Relaxed structures: GaAlN2

In GaAlN2, every N atom was replaced by P, As, Sb or Bi. Each began in the structure of GaAlN2, and the atoms and the lattice relaxed within its symmetry.

GaAlBi2 (P3m1), relaxed in PBEsol (VASP):
{"group": "P3m1", "cell": {"a": 4.469, "c": 7.357}, "sites": [["Al", "1a", 0, 0, 0.9996], ["Bi", "1a", 0, 0, 0.3754], ["Bi", "1b", "1/3", "2/3", 0.8741], ["Ga", "1b", "1/3", "2/3", 0.5009]]}
